Relaxed structures: Bi3As5Te6

In Bi3As5Te6, a fraction x of the Bi atoms was replaced by Sb. Every composition used one cell of 14 atoms with 3 of these sites, and the atoms and the lattice relaxed.

Bi3As5Te6 (Pm), relaxed in SCAN+rVV10 (VASP):
{"group": "Pm", "cell": {"a": 7.2, "b": 4.168, "c": 13.494, "beta": 100.7}, "sites": [["As", "1a", 0.1488, 0, 0.4418], ["As", "1a", 0.2859, 0, 0.8491], ["As", "1b", 0.2126, 0.5, 0.1582], ["As", "1b", 0.6391, 0.5, 0.4344], ["As", "1b", 0.7894, 0.5, 0.8718], ["Bi", "1a", 0.7156, 0, 0.1352], ["Bi", "1a", 0.8454, 0, 0.5447], ["Bi", "1b", 0.3539, 0.5, 0.5533], ["Te", "1a", 0.0122, 0, 0.9948], ["Te", "1a", 0.41, 0, 0.2696], ["Te", "1a", 0.5863, 0, 0.7467], ["Te", "1b", 0.0734, 0.5, 0.7401], ["Te", "1b", 0.4854, 0.5, 0.9853], ["Te", "1b", 0.9421, 0.5, 0.2748]]}

Bi3As5Te6 (Pm), relaxed in HSE06 (VASP):
{"group": "Pm", "cell": {"a": 7.187, "b": 4.153, "c": 14.159, "beta": 100.96}, "sites": [["As", "1a", 0.1507, 0, 0.4459], ["As", "1a", 0.2827, 0, 0.8352], ["As", "1b", 0.2174, 0.5, 0.1693], ["As", "1b", 0.641, 0.5, 0.4388], ["As", "1b", 0.7794, 0.5, 0.8844], ["Bi", "1a", 0.7169, 0, 0.127], ["Bi", "1a", 0.8483, 0, 0.5419], ["Bi", "1b", 0.355, 0.5, 0.5511], ["Te", "1a", 0.0045, 0, 0.9959], ["Te", "1a", 0.4165, 0, 0.2682], ["Te", "1a", 0.5867, 0, 0.7548], ["Te", "1b", 0.0755, 0.5, 0.7393], ["Te", "1b", 0.488, 0.5, 0.9821], ["Te", "1b", 0.9373, 0.5, 0.2663]]}

Bi3As5Te6 (Pm), relaxed in LDA (SIESTA):
{"group": "Pm", "cell": {"a": 7.17, "b": 4.16, "c": 13.355, "beta": 100.6}, "sites": [["As", "1a", 0.1502, 0, 0.4423], ["As", "1a", 0.2844, 0, 0.8488], ["As", "1b", 0.2136, 0.5, 0.1553], ["As", "1b", 0.6402, 0.5, 0.4335], ["As", "1b", 0.7892, 0.5, 0.8704], ["Bi", "1a", 0.7152, 0, 0.138], ["Bi", "1a", 0.8461, 0, 0.5464], ["Bi", "1b", 0.3546, 0.5, 0.5553], ["Te", "1a", 0.0143, 0, 0.9948], ["Te", "1a", 0.4118, 0, 0.2717], ["Te", "1a", 0.5878, 0, 0.7429], ["Te", "1b", 0.0707, 0.5, 0.7363], ["Te", "1b", 0.4818, 0.5, 0.9867], ["Te", "1b", 0.9402, 0.5, 0.2775]]}

Bi2SbAs5Te6 (Pm), relaxed in PBEsol (VASP):
{"group": "Pm", "cell": {"a": 7.165, "b": 4.147, "c": 13.363, "beta": 100.55}, "sites": [["As", "1a", 0.1566, 0, 0.447], ["As", "1a", 0.2843, 0, 0.8518], ["As", "1b", 0.2133, 0.5, 0.1516], ["As", "1b", 0.6343, 0.5, 0.4368], ["As", "1b", 0.7877, 0.5, 0.8645], ["Bi", "1a", 0.7169, 0, 0.139], ["Bi", "1a", 0.8447, 0, 0.5496], ["Sb", "1b", 0.3549, 0.5, 0.553], ["Te", "1a", 0.0125, 0, 0.9942], ["Te", "1a", 0.4084, 0, 0.2697], ["Te", "1a", 0.5841, 0, 0.7419], ["Te", "1b", 0.0737, 0.5, 0.7376], ["Te", "1b", 0.4835, 0.5, 0.9864], ["Te", "1b", 0.9451, 0.5, 0.2769]]}

Bi2SbAs5Te6 (Pm), relaxed in SCAN+rVV10 (VASP) (doubtful: it relaxed to a cell whose proportions differ from the given one's by over 8%):
{"group": "Pm", "cell": {"a": 7.182, "b": 4.156, "c": 13.377, "beta": 100.68}, "sites": [["As", "1a", 0.156, 0, 0.4477], ["As", "1a", 0.2847, 0, 0.8522], ["As", "1b", 0.2145, 0.5, 0.1517], ["As", "1b", 0.6321, 0.5, 0.4382], ["As", "1b", 0.7883, 0.5, 0.8645], ["Bi", "1a", 0.7177, 0, 0.1373], ["Bi", "1a", 0.8443, 0, 0.5491], ["Sb", "1b", 0.354, 0.5, 0.554], ["Te", "1a", 0.0126, 0, 0.9941], ["Te", "1a", 0.4091, 0, 0.2689], ["Te", "1a", 0.5823, 0, 0.7422], ["Te", "1b", 0.0733, 0.5, 0.7385], ["Te", "1b", 0.4838, 0.5, 0.9863], ["Te", "1b", 0.9474, 0.5, 0.2752]]}

Bi2SbAs5Te6 (Pm), relaxed in HSE06 (VASP):
{"group": "Pm", "cell": {"a": 7.13, "b": 4.132, "c": 14.196, "beta": 100.97}, "sites": [["As", "1a", 0.1562, 0, 0.4495], ["As", "1a", 0.2824, 0, 0.8345], ["As", "1b", 0.2174, 0.5, 0.1682], ["As", "1b", 0.6361, 0.5, 0.4426], ["As", "1b", 0.7794, 0.5, 0.8819], ["Bi", "1a", 0.7165, 0, 0.1248], ["Bi", "1a", 0.8483, 0, 0.5464], ["Sb", "1b", 0.3553, 0.5, 0.5486], ["Te", "1a", 0.008, 0, 0.9965], ["Te", "1a", 0.4175, 0, 0.268], ["Te", "1a", 0.5882, 0, 0.7538], ["Te", "1b", 0.0723, 0.5, 0.7389], ["Te", "1b", 0.4858, 0.5, 0.9809], ["Te", "1b", 0.9367, 0.5, 0.2655]]}

Bi2SbAs5Te6 (Pm), relaxed in LDA (SIESTA) (doubtful: it relaxed to a cell whose proportions differ from the given one's by over 8%):
{"group": "Pm", "cell": {"a": 7.153, "b": 4.145, "c": 13.288, "beta": 100.6}, "sites": [["As", "1a", 0.1568, 0, 0.4472], ["As", "1a", 0.284, 0, 0.8503], ["As", "1b", 0.2136, 0.5, 0.1518], ["As", "1b", 0.6341, 0.5, 0.4361], ["As", "1b", 0.7879, 0.5, 0.8646], ["Bi", "1a", 0.717, 0, 0.1398], ["Bi", "1a", 0.8449, 0, 0.5494], ["Sb", "1b", 0.3552, 0.5, 0.554], ["Te", "1a", 0.0135, 0, 0.9946], ["Te", "1a", 0.4109, 0, 0.2714], ["Te", "1a", 0.5841, 0, 0.7396], ["Te", "1b", 0.0719, 0.5, 0.7347], ["Te", "1b", 0.4824, 0.5, 0.9873], ["Te", "1b", 0.9437, 0.5, 0.2791]]}

BiSb2As5Te6 (Pm), relaxed in PBEsol (VASP):
{"group": "Pm", "cell": {"a": 7.142, "b": 4.127, "c": 13.288, "beta": 100.46}, "sites": [["As", "1a", 0.1549, 0, 0.4439], ["As", "1a", 0.2844, 0, 0.8605], ["As", "1b", 0.2145, 0.5, 0.1455], ["As", "1b", 0.6362, 0.5, 0.4353], ["As", "1b", 0.7872, 0.5, 0.8615], ["Bi", "1a", 0.8457, 0, 0.5502], ["Sb", "1a", 0.7169, 0, 0.142], ["Sb", "1b", 0.354, 0.5, 0.5503], ["Te", "1a", 0.0086, 0, 0.9964], ["Te", "1a", 0.4118, 0, 0.2673], ["Te", "1a", 0.5813, 0, 0.7418], ["Te", "1b", 0.0766, 0.5, 0.7396], ["Te", "1b", 0.4883, 0.5, 0.9922], ["Te", "1b", 0.9396, 0.5, 0.2733]]}

BiSb2As5Te6 (Pm), relaxed in SCAN+rVV10 (VASP) (doubtful: it relaxed to a cell whose proportions differ from the given one's by over 8%):
{"group": "Pm", "cell": {"a": 7.164, "b": 4.137, "c": 13.295, "beta": 100.58}, "sites": [["As", "1a", 0.154, 0, 0.4445], ["As", "1a", 0.2847, 0, 0.8624], ["As", "1b", 0.2162, 0.5, 0.1438], ["As", "1b", 0.6331, 0.5, 0.4363], ["As", "1b", 0.7881, 0.5, 0.8598], ["Bi", "1a", 0.8442, 0, 0.5494], ["Sb", "1a", 0.7184, 0, 0.1422], ["Sb", "1b", 0.3528, 0.5, 0.5511], ["Te", "1a", 0.0091, 0, 0.9963], ["Te", "1a", 0.4116, 0, 0.2666], ["Te", "1a", 0.5803, 0, 0.742], ["Te", "1b", 0.0763, 0.5, 0.7407], ["Te", "1b", 0.4882, 0.5, 0.9927], ["Te", "1b", 0.9431, 0.5, 0.2724]]}

BiSb2As5Te6 (Pm), relaxed in HSE06 (VASP):
{"group": "Pm", "cell": {"a": 7.102, "b": 4.112, "c": 14.111, "beta": 100.91}, "sites": [["As", "1a", 0.1542, 0, 0.4462], ["As", "1a", 0.2829, 0, 0.8398], ["As", "1b", 0.2192, 0.5, 0.164], ["As", "1b", 0.6359, 0.5, 0.4408], ["As", "1b", 0.7785, 0.5, 0.883], ["Bi", "1a", 0.8482, 0, 0.546], ["Sb", "1a", 0.7194, 0, 0.1245], ["Sb", "1b", 0.3537, 0.5, 0.5463], ["Te", "1a", 0.0061, 0, 0.0001], ["Te", "1a", 0.4216, 0, 0.2655], ["Te", "1a", 0.5869, 0, 0.7553], ["Te", "1b", 0.072, 0.5, 0.7417], ["Te", "1b", 0.4889, 0.5, 0.9863], ["Te", "1b", 0.9325, 0.5, 0.2604]]}

BiSb2As5Te6 (Pm), relaxed in LDA (SIESTA) (doubtful: it relaxed to a cell whose proportions differ from the given one's by over 8%):
{"group": "Pm", "cell": {"a": 7.131, "b": 4.126, "c": 13.218, "beta": 100.53}, "sites": [["As", "1a", 0.155, 0, 0.4441], ["As", "1a", 0.2845, 0, 0.8578], ["As", "1b", 0.2143, 0.5, 0.1471], ["As", "1b", 0.6359, 0.5, 0.4349], ["As", "1b", 0.7874, 0.5, 0.8623], ["Bi", "1a", 0.846, 0, 0.5501], ["Sb", "1a", 0.717, 0, 0.1423], ["Sb", "1b", 0.3542, 0.5, 0.5514], ["Te", "1a", 0.0091, 0, 0.9966], ["Te", "1a", 0.4138, 0, 0.2696], ["Te", "1a", 0.5811, 0, 0.7394], ["Te", "1b", 0.0752, 0.5, 0.7364], ["Te", "1b", 0.488, 0.5, 0.9923], ["Te", "1b", 0.9384, 0.5, 0.2757]]}

Sb3As5Te6 (Pm), relaxed in PBEsol (VASP) (doubtful: it relaxed to a cell whose proportions differ from the given one's by over 8%):
{"group": "Pm", "cell": {"a": 7.096, "b": 4.112, "c": 13.26, "beta": 100.54}, "sites": [["As", "1a", 0.1514, 0, 0.4459], ["As", "1a", 0.2829, 0, 0.8504], ["As", "1b", 0.2135, 0.5, 0.1509], ["As", "1b", 0.6453, 0.5, 0.4413], ["As", "1b", 0.7853, 0.5, 0.8651], ["Sb", "1a", 0.7151, 0, 0.1378], ["Sb", "1a", 0.8493, 0, 0.549], ["Sb", "1b", 0.3537, 0.5, 0.5548], ["Te", "1a", 0.0099, 0, 0.9966], ["Te", "1a", 0.4146, 0, 0.27], ["Te", "1a", 0.5832, 0, 0.7393], ["Te", "1b", 0.0727, 0.5, 0.7341], ["Te", "1b", 0.4869, 0.5, 0.9902], ["Te", "1b", 0.9361, 0.5, 0.2746]]}

Sb3As5Te6 (Pm), relaxed in SCAN+rVV10 (VASP) (doubtful: it relaxed to a cell whose proportions differ from the given one's by over 8%):
{"group": "Pm", "cell": {"a": 7.134, "b": 4.119, "c": 13.212, "beta": 100.53}, "sites": [["As", "1a", 0.1506, 0, 0.4472], ["As", "1a", 0.2821, 0, 0.8535], ["As", "1b", 0.2146, 0.5, 0.1473], ["As", "1b", 0.646, 0.5, 0.4436], ["As", "1b", 0.7852, 0.5, 0.8615], ["Sb", "1a", 0.7162, 0, 0.1392], ["Sb", "1a", 0.8496, 0, 0.5512], ["Sb", "1b", 0.3533, 0.5, 0.5556], ["Te", "1a", 0.0092, 0, 0.9952], ["Te", "1a", 0.4123, 0, 0.2683], ["Te", "1a", 0.5811, 0, 0.7383], ["Te", "1b", 0.0737, 0.5, 0.7345], ["Te", "1b", 0.4867, 0.5, 0.9904], ["Te", "1b", 0.9395, 0.5, 0.2743]]}

Sb3As5Te6 (Pm), relaxed in HSE06 (VASP):
{"group": "Pm", "cell": {"a": 7.051, "b": 4.097, "c": 14.084, "beta": 101.16}, "sites": [["As", "1a", 0.1549, 0, 0.4513], ["As", "1a", 0.2743, 0, 0.8314], ["As", "1b", 0.2194, 0.5, 0.1659], ["As", "1b", 0.6473, 0.5, 0.4476], ["As", "1b", 0.7733, 0.5, 0.883], ["Sb", "1a", 0.7176, 0, 0.1232], ["Sb", "1a", 0.8546, 0, 0.5461], ["Sb", "1b", 0.3582, 0.5, 0.5533], ["Te", "1a", 0.0074, 0, 0.0006], ["Te", "1a", 0.4245, 0, 0.2673], ["Te", "1a", 0.5852, 0, 0.7523], ["Te", "1b", 0.0658, 0.5, 0.732], ["Te", "1b", 0.4857, 0.5, 0.9848], ["Te", "1b", 0.9318, 0.5, 0.2613]]}

Sb3As5Te6 (Pm), relaxed in LDA (SIESTA) (doubtful: it relaxed to a cell whose proportions differ from the given one's by over 8%):
{"group": "Pm", "cell": {"a": 7.084, "b": 4.111, "c": 13.201, "beta": 100.59}, "sites": [["As", "1a", 0.1511, 0, 0.4457], ["As", "1a", 0.2829, 0, 0.8492], ["As", "1b", 0.2141, 0.5, 0.1515], ["As", "1b", 0.6443, 0.5, 0.4406], ["As", "1b", 0.7863, 0.5, 0.8653], ["Sb", "1a", 0.7153, 0, 0.1386], ["Sb", "1a", 0.8488, 0, 0.5485], ["Sb", "1b", 0.3536, 0.5, 0.5551], ["Te", "1a", 0.0113, 0, 0.9969], ["Te", "1a", 0.4169, 0, 0.2719], ["Te", "1a", 0.5836, 0, 0.7373], ["Te", "1b", 0.0707, 0.5, 0.7319], ["Te", "1b", 0.4858, 0.5, 0.9908], ["Te", "1b", 0.9353, 0.5, 0.2765]]}
